Monoclinic Hf3Si4Ge7 from first principles

Hf3Si4Ge7 was modelled from Sn3Si4Ge7 (Cm; itself made from SiGe by substitution) by replacing Sn by Hf.

How was it computed?
We optimised the atoms and lattice with plane-wave PBEsol in GPAW, keeping the symmetry. For comparison we relaxed it with the machine-learned potential PET-OMat-S.

Computing times, on virtual CPUs of a shared server
Method | k-points | One run
PBEsol (GPAW) | 7×7×3 | 2.5 min on 8 CPUs
revTPSS (VASP) | 7×7×3 | not given
PET-OMat-S | n/a | under 1 s on 1 CPU
One run is the wall time to compute the 14-atom cell from scratch, at fixed geometry with those k-points, plus any analysis of its bands, orbitals and charges, which differs between methods.

An atom moved by 1.4 Å as the cell relaxed, so its bonds may not be those that it was built with. The cell's proportions changed by 80% as it relaxed. The density of states is a broadened average over interpolated bands, and can be 20% or more from the value at the Fermi level itself.

What does the calculation predict?
Property | PBEsol | PET-OMat-S
Formation energy (eV/atom) | −0.047 | 0.020
Volume per atom (Å³) | 18.54 | 19.34
Density of states within 0.4 eV of E_F (states/eV per atom) | 0.42 | n/a

It has no band gap in PBEsol, and the states at the Fermi level are mainly Hf d and Ge p.

What is known of its stability?
At 0 K, PET-OMat-S finds it unstable, with imaginary vibration at the zone centre (down to 46i cm⁻¹).

Where are the atoms?
The crystal is monoclinic (Cm). Its primitive cell in POSCAR format:
Hf3Si4Ge7
1.0
0 -3.7371 0
-6.1532 1.8685 -0.6237
1.9367 0 -11.0922
Si Ge Hf
4 7 3
Direct
0.9789 0.9579 0.0068
0.7104 0.4209 0.1606
0.4486 0.8972 0.2864
0.1853 0.3707 0.4412
0.8609 0.7219 0.8293
0.8088 0.6176 0.3683
0.5998 0.1997 0.9714
0.4224 0.8448 0.51
0.3289 0.6578 0.0933
0.1062 0.2124 0.631
0.0787 0.1575 0.2503
0.7689 0.5378 0.6089
0.4921 0.9843 0.7438
0.2098 0.4196 0.8487